Relaxed structures: In7AlAs8

In In7AlAs8, every As atom was replaced by P or Sb. Each began in the structure of In7AlAs8, and the atoms and the lattice relaxed within its symmetry.

In7AlAs8 (F-43m), relaxed in r2SCAN (our DFT code):
{"group": "F-43m", "cell": {"a": 12.105}, "sites": [["Al", "4d", 0.25, 0.25, 0.75], ["As", "16e", 0.125, 0.125, 0.125], ["As", "16e", 0.1303, 0.1303, 0.6303], ["In", "4c", 0.25, 0.25, 0.25], ["In", "24f", 0, 0, 0.2506]]}

In7AlAs8 (F-43m), relaxed in PBEsol (our DFT code):
{"group": "F-43m", "cell": {"a": 12.069}, "sites": [["Al", "4d", 0.25, 0.25, 0.75], ["As", "16e", 0.125, 0.125, 0.125], ["As", "16e", 0.1301, 0.1301, 0.6301], ["In", "4c", 0.25, 0.25, 0.25], ["In", "24f", 0, 0, 0.2507]]}

In7AlAs8 (F-43m), relaxed in LDA (VASP):
{"group": "F-43m", "cell": {"a": 11.972}, "sites": [["Al", "4d", 0.25, 0.25, 0.75], ["As", "16e", 0.125, 0.125, 0.125], ["As", "16e", 0.13, 0.13, 0.63], ["In", "4c", 0.25, 0.25, 0.25], ["In", "24f", 0, 0, 0.2507]]}

In7AlAs8 (F-43m), relaxed in HSE06 (VASP):
{"group": "F-43m", "cell": {"a": 12.098}, "sites": [["Al", "4d", 0.25, 0.25, 0.75], ["As", "16e", 0.125, 0.125, 0.125], ["As", "16e", 0.1301, 0.1301, 0.6301], ["In", "4c", 0.25, 0.25, 0.25], ["In", "24f", 0, 0, 0.2505]]}

In7AlP8 (F-43m), relaxed in PBEsol (our DFT code):
{"group": "F-43m", "cell": {"a": 11.651}, "sites": [["Al", "4d", 0.25, 0.25, 0.75], ["In", "4c", 0.25, 0.25, 0.25], ["In", "24f", 0, 0, 0.2506], ["P", "16e", 0.125, 0.125, 0.125], ["P", "16e", 0.1304, 0.1304, 0.6304]]}

In7AlP8 (F-43m), relaxed in LDA (VASP):
{"group": "F-43m", "cell": {"a": 11.566}, "sites": [["Al", "4d", 0.25, 0.25, 0.75], ["In", "4c", 0.25, 0.25, 0.25], ["In", "24f", 0, 0, 0.2507], ["P", "16e", 0.125, 0.125, 0.125], ["P", "16e", 0.1302, 0.1302, 0.6302]]}

In7AlP8 (F-43m), relaxed in HSE06 (VASP):
{"group": "F-43m", "cell": {"a": 11.69}, "sites": [["Al", "4d", 0.25, 0.25, 0.75], ["In", "4c", 0.25, 0.25, 0.25], ["In", "24f", 0, 0, 0.2504], ["P", "16e", 0.125, 0.125, 0.125], ["P", "16e", 0.1304, 0.1304, 0.6304]]}

In7AlSb8 (F-43m), relaxed in r2SCAN (our DFT code):
{"group": "F-43m", "cell": {"a": 13.012}, "sites": [["Al", "4d", 0.25, 0.25, 0.75], ["In", "4c", 0.25, 0.25, 0.25], ["In", "24f", 0, 0, 0.2506], ["Sb", "16e", 0.125, 0.125, 0.125], ["Sb", "16e", 0.1293, 0.1293, 0.6293]]}

In7AlSb8 (F-43m), relaxed in PBEsol (our DFT code):
{"group": "F-43m", "cell": {"a": 12.946}, "sites": [["Al", "4d", 0.25, 0.25, 0.75], ["In", "4c", 0.25, 0.25, 0.25], ["In", "24f", 0, 0, 0.2507], ["Sb", "16e", 0.125, 0.125, 0.125], ["Sb", "16e", 0.1291, 0.1291, 0.6291]]}

In7AlSb8 (F-43m), relaxed in HSE06 (VASP):
{"group": "F-43m", "cell": {"a": 12.994}, "sites": [["Al", "4d", 0.25, 0.25, 0.75], ["In", "4c", 0.25, 0.25, 0.25], ["In", "24f", 0, 0, 0.2505], ["Sb", "16e", 0.125, 0.125, 0.125], ["Sb", "16e", 0.1291, 0.1291, 0.6291]]}

In7AlSb8 (F-43m), relaxed in LDA (CP2K):
{"group": "F-43m", "cell": {"a": 12.834}, "sites": [["Al", "4d", 0.25, 0.25, 0.75], ["In", "4c", 0.25, 0.25, 0.25], ["In", "24f", 0, 0, 0.2507], ["Sb", "16e", 0.125, 0.125, 0.125], ["Sb", "16e", 0.1292, 0.1292, 0.6292]]}

In7AlP8 (F-43m), held on the lattice of In7AlAs8, relaxed in r2SCAN (our DFT code):
{"group": "F-43m", "cell": {"a": 12.105}, "sites": [["Al", "4d", 0.25, 0.25, 0.75], ["In", "4c", 0.25, 0.25, 0.25], ["In", "24f", 0, 0, 0.2499], ["P", "16e", 0.1251, 0.1251, 0.1251], ["P", "16e", 0.1304, 0.1304, 0.6304]]}

In7AlP8 (F-43m), held on the lattice of In7AlAs8, relaxed in PBEsol (our DFT code):
{"group": "F-43m", "cell": {"a": 12.069}, "sites": [["Al", "4d", 0.25, 0.25, 0.75], ["In", "4c", 0.25, 0.25, 0.25], ["In", "24f", 0, 0, 0.2499], ["P", "16e", 0.1251, 0.1251, 0.1251], ["P", "16e", 0.1301, 0.1301, 0.6301]]}

In7AlP8 (F-43m), held on the lattice of In7AlAs8, relaxed in HSE06 (VASP):
{"group": "F-43m", "cell": {"a": 12.098}, "sites": [["Al", "4d", 0.25, 0.25, 0.75], ["In", "4c", 0.25, 0.25, 0.25], ["In", "24f", 0, 0, 0.2498], ["P", "16e", 0.1251, 0.1251, 0.1251], ["P", "16e", 0.1302, 0.1302, 0.6302]]}

In7AlP8 (F-43m), held on the lattice of In7AlAs8, relaxed in LDA (CP2K):
{"group": "F-43m", "cell": {"a": 11.989}, "sites": [["Al", "4d", 0.25, 0.25, 0.75], ["In", "4c", 0.25, 0.25, 0.25], ["In", "24f", 0, 0, 0.25], ["P", "16e", 0.1251, 0.1251, 0.1251], ["P", "16e", 0.1302, 0.1302, 0.6302]]}
